Relaxed structures: HfO2

One point defect at a time was put into HfO2: O vacancy (4-fold site); Hf vacancy; O interstitial. The perfect cell has 24 atoms. Its lattice was held, and the atoms relaxed.

A neutral O vacancy (4-fold site) in HfO2 (Pca21), 24-atom cell, relaxed in r2SCAN (VASP):
23
Lattice="0 5.0085 5.0371 0 -5.0085 5.0371 5.2221 -5.0085 0" pbc="T T T"
O 4.53 -5.387 1.9
O 3.822 -2.698 2.476
O 1.174 -2.325 2.474
Hf 5.035 -6.346 3.711
Hf 2.425 -3.666 3.747
Hf 5.035 -1.339 3.758
O 3.307 -0.356 4.419
O 0.689 0.38 4.391
O 3.318 -5.339 4.461
O 0.706 -4.672 4.452
O 4.006 -7.729 4.935
O 1.382 -2.31 4.997
O 1.408 2.707 4.993
O 3.995 -2.698 5.061
Hf 2.78 -6.333 6.244
Hf 0.172 -3.673 6.248
Hf 0.203 1.314 6.227
Hf 2.77 -1.355 6.29
O 1.934 -4.64 6.935
O 4.522 -5.339 6.975
O 1.929 0.354 6.971
O 1.219 -2.308 7.512
Hf 2.464 -3.654 8.757

A neutral Hf vacancy in HfO2 (Pca21), 24-atom cell, spin-polarized, relaxed in r2SCAN (VASP):
23
Lattice="0 5.0085 5.0371 0 -5.0085 5.0371 5.2221 -5.0085 0" pbc="T T T"
Hf 2.75 -1.482 1.215
O 4.646 -5.483 1.965
O 1.175 -2.21 2.484
O 3.709 -2.624 2.612
Hf 5.03 -1.473 3.633
Hf 2.46 -3.63 3.815
Hf 2.355 1.427 3.777
Hf 5.058 -6.42 3.906
O 3.255 -5.391 4.406
O 3.388 -0.285 4.509
O 0.709 0.349 4.474
O 3.828 -7.757 4.986
O 1.463 -2.23 4.968
O 1.248 2.74 5.042
O 3.988 -2.729 5.079
Hf 2.771 -1.433 6.323
Hf 0.153 1.332 6.359
O 4.477 -5.455 6.782
O 2.007 0.421 6.926
O 2.173 -4.662 6.991
O 3.877 -2.737 7.554
O 1.376 -2.158 7.615
O 0.595 0.465 8.728

A neutral O interstitial in HfO2 (Pca21), 24-atom cell, relaxed in r2SCAN (VASP):
25
Lattice="0 5.0085 5.0371 0 -5.0085 5.0371 5.2221 -5.0085 0" pbc="T T T"
O 4.615 -5.364 1.856
O 3.877 -2.599 2.466
O 1.27 -2.302 2.457
Hf 5.087 -6.352 3.702
Hf 2.462 -3.688 3.702
Hf 5.127 -1.463 3.873
O 3.262 -5.473 4.207
O 0.765 0.402 4.238
O 0.793 -4.733 4.519
O 3.345 -0.433 4.495
O 4.041 -7.798 4.952
O 4.01 -2.814 4.99
O 1.429 -2.323 4.978
O 1.454 2.623 4.977
Hf 2.756 -6.403 6.154
O 4.651 -5.526 6.155
Hf 0.231 -3.656 6.245
Hf 0.272 1.359 6.17
Hf 2.807 -1.344 6.279
O 2.079 -4.652 6.864
O 1.982 0.39 6.878
O 4.665 -5.029 7.53
O 3.892 -2.648 7.472
O 1.255 -2.295 7.518
Hf 2.588 -3.775 8.691

A neutral O interstitial in HfO2 (Pca21), 24-atom cell, relaxed in PBEsol (VASP):
25
Lattice="0 4.998 5.0211 0 -4.998 5.0211 5.2048 -4.998 0" pbc="T T T"
O 4.606 -5.369 1.841
O 3.879 -2.6 2.457
O 1.279 -2.289 2.453
Hf 5.071 -6.344 3.7
Hf 2.45 -3.679 3.696
Hf 5.105 -1.464 3.87
O 3.244 -5.474 4.187
O 0.749 0.416 4.214
O 0.78 -4.714 4.496
O 3.325 -0.44 4.474
O 4.021 -7.785 4.939
O 3.981 -2.814 4.978
O 1.415 -2.313 4.963
O 1.449 2.62 4.961
Hf 2.751 -6.389 6.141
O 4.638 -5.512 6.119
Hf 0.233 -3.645 6.236
Hf 0.271 1.362 6.158
Hf 2.802 -1.345 6.267
O 2.073 -4.627 6.833
O 1.981 0.398 6.852
O 3.897 -2.655 7.448
O 4.65 -5.034 7.499
O 1.262 -2.28 7.497
Hf 2.576 -3.762 8.67
